Relaxed structures: CuInSe2

The Cu and In atoms of CuInSe2 were arranged in different patterns on the sites that they share. All patterns used one cell of 16 atoms with 8 of these sites, and the atoms and the lattice relaxed.

CuInSe2 (Cmmm), P2/m order with 67% unlike pairs, relaxed in PBEsol:
{"group": "Cmmm", "cell": {"a": 7.906, "b": 11.112, "c": 3.797}, "sites": [["Cu", "2a", 0, 0, 0], ["Cu", "2b", 0, 0.5, 0], ["In", "4f", 0.25, 0.25, 0.5], ["Se", "4h", 0.2053, 0, 0.5], ["Se", "4i", 0, 0.2915, 0]]}

CuInSe2 (C2/m), relaxed in PBEsol:
{"group": "C2/m", "cell": {"a": 13.405, "b": 7.681, "c": 7.651, "beta": 124.8}, "sites": [["Cu", "2b", 0, 0.5, 0], ["Cu", "2c", 0, 0, 0.5], ["Cu", "4e", 0.25, 0.25, 0], ["In", "2a", 0, 0, 0], ["In", "2d", 0, 0.5, 0.5], ["In", "4f", 0.25, 0.25, 0.5], ["Se", "4i", 0.212, 0.5, 0.1984], ["Se", "4i", 0.2499, 0.5, 0.7738], ["Se", "8j", 0.0134, 0.2258, 0.7392]]}

CuInSe2 (C2/m), P2/m order with 50% unlike pairs, relaxed in PBEsol:
{"group": "C2/m", "cell": {"a": 6.634, "b": 3.828, "c": 6.569, "beta": 109.7}, "sites": [["Cu", "2a", 0, 0, 0], ["In", "2d", 0, 0.5, 0.5], ["Se", "4i", 0.2398, 0.5, 0.2207]]}
